Relaxed structures: Ca2TeO5

One point defect at a time was put into Ca2TeO5: Te-on-Ca antisite; Te vacancy. The perfect cell has 32 atoms. Its lattice was held, and the atoms relaxed.

Ca2TeO5 (C2/c), relaxed in r2SCAN (VASP):
{"group": "C2/c", "cell": {"a": 11.073, "b": 5.436, "c": 7.503, "beta": 109.61}, "sites": [["Ca", "8f", 0.1727, 0.4721, 0.8352], ["O", "4e", 0, 0.1231, 0.75], ["O", "8f", 0.1313, 0.232, 0.5286], ["O", "8f", 0.1329, 0.2396, 0.0998], ["Te", "4a", 0, 0, 0]]}

Ca2TeO5 (C2/c), relaxed in PBEsol (VASP):
{"group": "C2/c", "cell": {"a": 11.053, "b": 5.42, "c": 7.512, "beta": 109.63}, "sites": [["Ca", "8f", 0.1733, 0.4725, 0.8354], ["O", "4e", 0, 0.1297, 0.75], ["O", "8f", 0.133, 0.2334, 0.5285], ["O", "8f", 0.1344, 0.2417, 0.1011], ["Te", "4a", 0, 0, 0]]}

A neutral Te-on-Ca antisite in Ca2TeO5 (C2/c), 32-atom cell, relaxed in r2SCAN (VASP):
32
Lattice="5.5363 -2.7181 0.0078 3.0082 2.7181 7.0717 -2.5281 -5.4363 7.0639" pbc="T T T"
O 5.067 -3.397 1.794
Ca 1.064 -2.592 2.401
O 3.031 -1.456 2.84
O 2.907 -4.042 3.182
Te 4.256 -2.768 3.518
O 5.577 -1.436 3.741
O -0.063 -1.329 4.244
Ca 1.929 -0.1 4.727
O 3.476 -2.323 5.251
Te 4.838 0.079 5.752
Ca -0.201 -2.875 5.934
O 1.72 -4.065 6.433
O 7.517 -1.351 6.451
O 1.567 -1.503 6.867
O 1.835 -6.735 6.981
Te -2.491 -5.4 7.079
Te 2.953 -2.76 7.068
O 4.586 1.495 7.183
O 4.354 -3.996 7.312
O 4.119 -1.393 7.732
O -1.172 -4.197 7.792
Ca 6.191 -2.494 8.126
Ca 0.763 -5.279 8.312
O 2.415 -3.411 8.903
Ca 4.101 -5.312 9.413
O 6.071 -4.09 9.866
O 0.349 -3.94 10.393
Te 1.713 -2.662 10.589
O 3.167 -1.498 10.819
O 2.976 -3.997 11.426
Ca 4.994 -2.85 11.802
O 1.122 -2.018 12.356

A neutral Te-on-Ca antisite in Ca2TeO5 (C2/c), 32-atom cell, relaxed in PBEsol (VASP):
32
Lattice="5.5263 -2.7099 0.004 2.9979 2.7099 7.0772 -2.5284 -5.4197 7.0732" pbc="T T T"
O 5.058 -3.42 1.797
Ca 1.07 -2.587 2.406
O 3.013 -1.439 2.829
O 2.881 -4.041 3.182
Te 4.245 -2.76 3.517
O 5.573 -1.412 3.765
O -0.052 -1.331 4.263
Ca 1.92 -0.099 4.73
O 3.437 -2.28 5.244
Te 4.823 0.056 5.755
Ca -0.198 -2.866 5.945
O 1.701 -4.064 6.429
O 7.472 -1.361 6.44
O 1.546 -1.489 6.886
O 1.801 -6.71 6.986
Te -2.496 -5.384 7.085
Te 2.945 -2.753 7.076
O 4.588 1.485 7.189
O 4.369 -3.982 7.313
O 4.135 -1.364 7.722
O -1.166 -4.167 7.811
Ca 6.175 -2.488 8.136
Ca 0.749 -5.261 8.316
O 2.418 -3.436 8.909
Ca 4.096 -5.3 9.422
O 6.038 -4.073 9.861
O 0.325 -3.945 10.403
Te 1.704 -2.656 10.599
O 3.176 -1.483 10.826
O 2.981 -3.994 11.447
Ca 4.968 -2.84 11.81
O 1.108 -1.98 12.367

A neutral Te vacancy in Ca2TeO5 (C2/c), 32-atom cell, spin-polarized, relaxed in r2SCAN (VASP):
{"group": "P-1", "cell": {"a": 6.168, "b": 8.152, "c": 9.265, "alpha": 68.59, "beta": 89.16, "gamma": 79.32}, "sites": [["Ca", "2i", 0.0307, 0.7585, 0.0634], ["Ca", "2i", 0.1406, 0.0069, 0.6535], ["Ca", "2i", 0.3534, 0.4974, 0.8538], ["Ca", "2i", 0.4244, 0.7289, 0.4526], ["O", "2i", 0.0533, 0.7115, 0.8075], ["O", "2i", 0.0829, 0.698, 0.3387], ["O", "2i", 0.1839, 0.3114, 0.4377], ["O", "2i", 0.2073, 0.9915, 0.9045], ["O", "2i", 0.2272, 0.0147, 0.3786], ["O", "2i", 0.2743, 0.4767, 0.6161], ["O", "2i", 0.2782, 0.5024, 0.1289], ["O", "2i", 0.3077, 0.2261, 0.0509], ["O", "2i", 0.3262, 0.9026, 0.0406], ["O", "2i", 0.4494, 0.7847, 0.6848], ["Te", "1g", 0, 0.5, 0.5], ["Te", "2i", 0.2523, 0.2562, 0.2403]]}

A neutral Te vacancy in Ca2TeO5 (C2/c), 32-atom cell, spin-polarized, relaxed in PBEsol (VASP):
{"group": "P-1", "cell": {"a": 6.155, "b": 8.15, "c": 9.263, "alpha": 68.4, "beta": 89.25, "gamma": 79.37}, "sites": [["Ca", "2i", 0.0331, 0.7601, 0.0626], ["Ca", "2i", 0.1388, 0.0076, 0.6527], ["Ca", "2i", 0.3527, 0.498, 0.8534], ["Ca", "2i", 0.4243, 0.7279, 0.4545], ["O", "2i", 0.0556, 0.7131, 0.8078], ["O", "2i", 0.0852, 0.6993, 0.3374], ["O", "2i", 0.1866, 0.3084, 0.4397], ["O", "2i", 0.2026, 0.9945, 0.8996], ["O", "2i", 0.2275, 0.0119, 0.38], ["O", "2i", 0.2776, 0.4763, 0.617], ["O", "2i", 0.2795, 0.504, 0.1269], ["O", "2i", 0.3073, 0.2267, 0.0479], ["O", "2i", 0.3226, 0.907, 0.0357], ["O", "2i", 0.4456, 0.7848, 0.685], ["Te", "1g", 0, 0.5, 0.5], ["Te", "2i", 0.2529, 0.2555, 0.2399]]}
